Relaxed structures: MoZn

In MoZn, every Mo atom was replaced by Nb or W. Each began in the structure of MoZn, and the atoms and the lattice relaxed within its symmetry.

MoZn (P21/m), relaxed in r2SCAN (our DFT code):
{"group": "P2_1/m", "cell": {"a": 2.709, "b": 4.331, "c": 5.056, "beta": 96.87}, "sites": [["Mo", "2e", 0.0938, 0.25, 0.3733], ["Zn", "2e", 0.4996, 0.25, 0.8751]]}

MoZn (P21/m), relaxed in PBEsol (our DFT code):
{"group": "P2_1/m", "cell": {"a": 2.685, "b": 4.308, "c": 5.034, "beta": 97.06}, "sites": [["Mo", "2e", 0.0956, 0.25, 0.3725], ["Zn", "2e", 0.4963, 0.25, 0.875]]}

MoZn (P21/m), relaxed in AM05 (VASP):
{"group": "P2_1/m", "cell": {"a": 2.68, "b": 4.306, "c": 5.031, "beta": 97.02}, "sites": [["Mo", "2e", 0.0959, 0.25, 0.3727], ["Zn", "2e", 0.4982, 0.25, 0.8746]]}

NbZn (P21/m), relaxed in PBEsol (our DFT code):
{"group": "P2_1/m", "cell": {"a": 2.793, "b": 4.473, "c": 5.01, "beta": 94.52}, "sites": [["Nb", "2e", 0.0944, 0.25, 0.3444], ["Zn", "2e", 0.4975, 0.75, 0.1474]]}

NbZn (P21/m), relaxed in AM05 (VASP):
{"group": "P2_1/m", "cell": {"a": 2.803, "b": 4.482, "c": 5.008, "beta": 94.5}, "sites": [["Nb", "2e", 0.0934, 0.25, 0.3437], ["Zn", "2e", 0.4967, 0.75, 0.148]]}

WZn (P21/m), relaxed in r2SCAN (our DFT code):
{"group": "P2_1/m", "cell": {"a": 2.722, "b": 4.292, "c": 5.141, "beta": 98.78}, "sites": [["W", "2e", 0.1057, 0.25, 0.372], ["Zn", "2e", 0.4857, 0.25, 0.8782]]}

WZn (P21/m), relaxed in PBEsol (our DFT code):
{"group": "P2_1/m", "cell": {"a": 2.707, "b": 4.271, "c": 5.126, "beta": 99.08}, "sites": [["W", "2e", 0.1079, 0.25, 0.3709], ["Zn", "2e", 0.4809, 0.25, 0.8781]]}

WZn (P21/m), relaxed in AM05 (VASP):
{"group": "P2_1/m", "cell": {"a": 2.692, "b": 4.262, "c": 5.108, "beta": 98.77}, "sites": [["W", "2e", 0.1065, 0.25, 0.3721], ["Zn", "2e", 0.4852, 0.25, 0.8776]]}

NbZn (P21/m), held on the lattice of MoZn, relaxed in r2SCAN (our DFT code):
{"group": "P2_1/m", "cell": {"a": 2.709, "b": 4.331, "c": 5.055, "beta": 96.85}, "sites": [["Nb", "2e", 0.1061, 0.25, 0.3451], ["Zn", "2e", 0.4912, 0.25, 0.8605]]}

NbZn (P21/m), held on the lattice of MoZn, relaxed in PBEsol (our DFT code):
{"group": "P2_1/m", "cell": {"a": 2.685, "b": 4.308, "c": 5.034, "beta": 97.06}, "sites": [["Nb", "2e", 0.1068, 0.25, 0.3464], ["Zn", "2e", 0.4896, 0.25, 0.8618]]}

NbZn (P21/m), held on the lattice of MoZn, relaxed in AM05 (VASP):
{"group": "P2_1/m", "cell": {"a": 2.68, "b": 4.306, "c": 5.031, "beta": 97.02}, "sites": [["Nb", "2e", 0.107, 0.25, 0.3461], ["Zn", "2e", 0.4899, 0.25, 0.8619]]}
